Relaxed structures: GeSi4C4Sn

In GeSi4C4Sn, one C atom in 12 (site 1 of 4) was replaced by B, N or P. All runs used one cell of 30 atoms, in which the atoms and the lattice relaxed.

B substituting for C (site 1 of 4) in GeSi4C4Sn (P3m1), 1 in 12, relaxed in PBE (VASP):
{"group": "P31m", "cell": {"a": 5.758, "c": 14.194}, "sites": [["B", "1a", 0, 0, 0.9519], ["C", "1a", 0, 0, 0.5558], ["C", "2b", "1/3", "2/3", 0.5521], ["C", "2b", "1/3", "2/3", 0.9503], ["C", "3c", 0, 0.3365, 0.7713], ["C", "3c", 0, 0.3379, 0.1285], ["Ge", "3c", 0, 0.6702, 0.3362], ["Si", "1a", 0, 0, 0.4262], ["Si", "1a", 0, 0, 0.8132], ["Si", "2b", "1/3", "2/3", 0.4225], ["Si", "2b", "1/3", "2/3", 0.8151], ["Si", "3c", 0, 0.3391, 0.9899], ["Si", "3c", 0, 0.6681, 0.1653], ["Sn", "3c", 0, 0.3361, 0.6164]]}

N substituting for C (site 1 of 4) in GeSi4C4Sn (P3m1), 1 in 12, relaxed in PBE (VASP):
{"group": "P31m", "cell": {"a": 5.722, "c": 14.125}, "sites": [["C", "1a", 0, 0, 0.5544], ["C", "2b", "1/3", "2/3", 0.5545], ["C", "2b", "1/3", "2/3", 0.9494], ["C", "3c", 0, 0.3314, 0.7767], ["C", "3c", 0, 0.3316, 0.1247], ["Ge", "3c", 0, 0.6667, 0.3339], ["N", "1a", 0, 0, 0.9482], ["Si", "1a", 0, 0, 0.4236], ["Si", "1a", 0, 0, 0.8154], ["Si", "2b", "1/3", "2/3", 0.4236], ["Si", "2b", "1/3", "2/3", 0.8151], ["Si", "3c", 0, 0.3415, 0.9911], ["Si", "3c", 0, 0.6663, 0.1638], ["Sn", "3c", 0, 0.3328, 0.6175]]}

P substituting for C (site 1 of 4) in GeSi4C4Sn (P3m1), 1 in 12, relaxed in PBE (VASP):
{"group": "P31m", "cell": {"a": 5.833, "c": 14.185}, "sites": [["C", "1a", 0, 0, 0.555], ["C", "2b", "1/3", "2/3", 0.5511], ["C", "2b", "1/3", "2/3", 0.95], ["C", "3c", 0, 0.3372, 0.7703], ["C", "3c", 0, 0.3403, 0.1311], ["Ge", "3c", 0, 0.67, 0.3372], ["P", "1a", 0, 0, 0.9546], ["Si", "1a", 0, 0, 0.4237], ["Si", "1a", 0, 0, 0.7991], ["Si", "2b", "1/3", "2/3", 0.42], ["Si", "2b", "1/3", "2/3", 0.8128], ["Si", "3c", 0, 0.3774, 0.9977], ["Si", "3c", 0, 0.6708, 0.168], ["Sn", "3c", 0, 0.3368, 0.6124]]}
